Relaxed structures: Bi2InSbTe6

The outermost plane of Sb on both faces of a (010) film of Bi2InSbTe6 was replaced by Sc, V or Ga. The film has 30 atoms in its cell. They relaxed, at the in-plane lattice that an earlier step gave it.

A (010) film of Bi2InSbTe6, about 10 Å thick (on the ordered crystal's own axes), relaxed in PBEsol:
30
Lattice="22.4579 0 0 0 4.4222 0 0 0 19.3375" pbc="T T F"
Te 4.446 2.211 6.54
Te 8.795 2.211 6.544
Te 18.03 2.211 6.542
Sb 2.317 0 6.621
In 6.77 0 6.631
Bi 15.671 0 6.578
Bi 20.16 0 6.58
Te 13.544 2.211 6.633
Te 11.187 0 6.702
Te 0.09 2.211 6.724
Te 2.29 0 9.669
Te 6.755 0 9.669
Te 11.29 0 9.669
Te 15.755 0 9.669
Te 20.036 0 9.669
Te 0.01 2.211 9.669
Bi 4.464 2.211 9.669
Bi 8.951 2.211 9.669
Sb 13.596 2.211 9.669
In 18.013 2.211 9.669
Te 11.187 0 12.636
Te 0.09 2.211 12.614
Sb 2.317 0 12.717
In 6.77 0 12.706
Te 13.544 2.211 12.705
Bi 15.671 0 12.76
Bi 20.16 0 12.758
Te 4.446 2.211 12.798
Te 8.795 2.211 12.793
Te 18.03 2.211 12.795

A (010) film of Bi2InSbTe6, about 10 Å thick (on the ordered crystal's own axes), relaxed in r2SCAN:
30
Lattice="22.4579 0 0 0 4.4222 0 0 0 19.3375" pbc="T T F"
Bi 15.654 0 6.543
Bi 20.153 0 6.541
Te 4.478 2.211 6.508
Te 8.736 2.211 6.499
Te 18.062 2.211 6.486
Sb 2.31 0 6.573
In 6.759 0 6.617
Te 13.566 2.211 6.601
Te 11.168 0 6.685
Te 0.13 2.211 6.709
Te 2.315 0 9.669
Te 6.765 0 9.669
Te 11.282 0 9.669
Te 15.761 0 9.669
Te 19.995 0 9.669
Te 0.021 2.211 9.669
Bi 4.469 2.211 9.669
Bi 8.956 2.211 9.669
Sb 13.592 2.211 9.669
In 17.999 2.211 9.669
Te 0.13 2.211 12.628
In 6.759 0 12.72
Te 11.168 0 12.652
Te 13.566 2.211 12.736
Sb 2.31 0 12.764
Bi 15.654 0 12.794
Bi 20.153 0 12.796
Te 4.478 2.211 12.829
Te 8.736 2.211 12.838
Te 18.062 2.211 12.852

A (010) film of Bi2InSbTe6, about 10 Å thick (on the ordered crystal's own axes), with Sc for the outermost Sb, relaxed in PBEsol:
30
Lattice="22.4579 0 0 0 4.4222 0 0 0 19.2572" pbc="T T F"
Te 18.095 2.211 6.447
Bi 15.66 0 6.545
Bi 20.103 0 6.528
Te 4.244 2.211 6.47
Te 8.874 2.211 6.519
In 6.918 0 6.601
Te 13.586 2.211 6.575
Te 11.279 0 6.667
Te 0.369 2.211 6.662
Sc 2.372 0 6.837
Te 2.084 0 9.629
Te 6.585 0 9.629
Te 11.227 0 9.629
Te 15.692 0 9.629
Te 19.983 0 9.629
Bi 4.326 2.211 9.629
Bi 8.864 2.211 9.629
Sb 13.518 2.211 9.629
In 17.971 2.211 9.629
Te 22.389 2.211 9.629
Sc 2.372 0 12.42
Te 11.279 0 12.59
Te 0.369 2.211 12.595
In 6.918 0 12.657
Bi 15.66 0 12.712
Bi 20.103 0 12.729
Te 8.874 2.211 12.738
Te 13.586 2.211 12.682
Te 4.244 2.211 12.787
Te 18.095 2.211 12.81

A (010) film of Bi2InSbTe6, about 10 Å thick (on the ordered crystal's own axes), with Sc for the outermost Sb, relaxed in r2SCAN:
30
Lattice="22.4579 0 0 0 4.4222 0 0 0 19.2572" pbc="T T F"
Te 4.135 2.211 6.442
Te 18.043 2.211 6.405
In 6.843 0 6.509
Bi 15.615 0 6.515
Bi 20.036 0 6.493
Te 8.769 2.211 6.469
Te 13.555 2.211 6.546
Te 0.267 2.211 6.598
Te 11.236 0 6.656
Sc 2.232 0 6.806
Te 2.46 0 9.629
Te 6.836 0 9.629
Te 11.338 0 9.629
Te 15.775 0 9.629
Te 20.018 0 9.629
Te 0.13 2.211 9.629
Bi 4.539 2.211 9.629
Bi 8.984 2.211 9.629
Sb 13.601 2.211 9.629
In 18.036 2.211 9.629
Sc 2.232 0 12.451
Te 11.236 0 12.601
In 6.843 0 12.748
Bi 15.615 0 12.742
Te 0.267 2.211 12.659
Te 13.555 2.211 12.712
Bi 20.036 0 12.765
Te 4.135 2.211 12.815
Te 8.769 2.211 12.789
Te 18.043 2.211 12.852

A (010) film of Bi2InSbTe6, about 10 Å thick (on the ordered crystal's own axes), with V for the outermost Sb, spin-polarized, relaxed in PBEsol:
30
Lattice="22.4579 0 0 0 4.4222 0 0 0 19.2572" pbc="T T F"
Te 18.249 2.211 6.45
Te 4.153 2.211 6.523
Te 8.792 2.211 6.528
In 6.76 0 6.622
Bi 15.697 0 6.552
Bi 20.281 0 6.556
Te 13.608 2.211 6.583
Te 11.218 0 6.664
Te 0.608 2.211 6.705
V 2.406 0 6.985
Te 1.97 0 9.629
Te 6.452 0 9.629
Te 11.139 0 9.629
Te 15.655 0 9.629
Te 20.027 0 9.629
Bi 4.252 2.211 9.629
Bi 8.784 2.211 9.629
Sb 13.462 2.211 9.629
In 17.97 2.211 9.629
Te 22.385 2.211 9.629
V 2.406 0 12.272
In 6.76 0 12.635
Te 11.218 0 12.593
Te 0.608 2.211 12.552
Bi 15.697 0 12.705
Bi 20.281 0 12.701
Te 4.153 2.211 12.734
Te 8.792 2.211 12.729
Te 13.608 2.211 12.674
Te 18.249 2.211 12.807

A (010) film of Bi2InSbTe6, about 10 Å thick (on the ordered crystal's own axes), with V for the outermost Sb, spin-polarized, relaxed in r2SCAN:
30
Lattice="22.4579 0 0 0 4.4222 0 0 0 19.2572" pbc="T T F"
Te 18.209 2.211 6.424
Bi 15.64 0 6.514
Bi 20.24 0 6.515
Te 4.204 2.211 6.487
Te 8.683 2.211 6.47
In 6.682 0 6.585
Te 11.133 0 6.649
Te 0.437 2.211 6.637
Te 13.577 2.211 6.553
V 2.322 0 6.829
Te 2.236 0 9.629
Te 6.64 0 9.629
Te 11.247 0 9.629
Te 15.756 0 9.629
Te 20.096 0 9.629
Te 0.117 2.211 9.629
Bi 4.363 2.211 9.629
Bi 8.841 2.211 9.629
Sb 13.555 2.211 9.629
In 18.075 2.211 9.629
V 2.322 0 12.428
Te 11.133 0 12.608
Te 0.437 2.211 12.62
In 6.682 0 12.672
Bi 15.64 0 12.743
Bi 20.24 0 12.742
Te 13.577 2.211 12.705
Te 4.204 2.211 12.77
Te 8.683 2.211 12.787
Te 18.209 2.211 12.833

A (010) film of Bi2InSbTe6, about 10 Å thick (on the ordered crystal's own axes), with Ga for the outermost Sb, relaxed in PBEsol:
30
Lattice="22.4579 0 0 0 4.4222 0 0 0 19.2572" pbc="T T F"
Bi 15.692 0 6.521
Te 4.497 2.211 6.499
Te 8.817 2.211 6.504
In 6.648 0 6.606
Te 11.095 0 6.646
Bi 20.271 0 6.551
Te 13.54 2.211 6.602
Te 18.007 2.211 6.565
Ga 2.384 0 6.671
Te 0.05 2.211 6.674
Te 2.299 0 9.629
Te 6.745 0 9.629
Te 11.274 0 9.629
Te 15.741 0 9.629
Te 20.085 0 9.629
Te 0.071 2.211 9.629
Bi 4.418 2.211 9.629
Bi 8.893 2.211 9.629
Sb 13.596 2.211 9.629
In 18.056 2.211 9.629
Ga 2.384 0 12.586
Te 11.095 0 12.611
Te 0.05 2.211 12.583
In 6.648 0 12.651
Bi 15.692 0 12.736
Bi 20.271 0 12.706
Te 13.54 2.211 12.655
Te 18.007 2.211 12.692
Te 4.497 2.211 12.758
Te 8.817 2.211 12.753

A (010) film of Bi2InSbTe6, about 10 Å thick (on the ordered crystal's own axes), with Ga for the outermost Sb, relaxed in r2SCAN:
30
Lattice="22.4579 0 0 0 4.4222 0 0 0 19.2572" pbc="T T F"
Bi 15.69 0 6.479
Bi 20.274 0 6.512
Te 4.521 2.211 6.463
Te 8.78 2.211 6.465
Te 18.021 2.211 6.529
Ga 2.353 0 6.636
In 6.636 0 6.583
Te 11.062 0 6.621
Te 13.563 2.211 6.575
Te 0.057 2.211 6.653
Te 2.336 0 9.629
Te 6.771 0 9.629
Te 11.271 0 9.629
Te 15.762 0 9.629
Te 20.049 0 9.629
Te 0.083 2.211 9.629
Bi 4.425 2.211 9.629
Bi 8.902 2.211 9.629
Sb 13.614 2.211 9.629
In 18.056 2.211 9.629
Ga 2.353 0 12.622
Te 11.062 0 12.636
Te 0.057 2.211 12.604
In 6.636 0 12.674
Bi 20.274 0 12.746
Te 13.563 2.211 12.682
Te 18.021 2.211 12.728
Bi 15.69 0 12.778
Te 4.521 2.211 12.794
Te 8.78 2.211 12.792
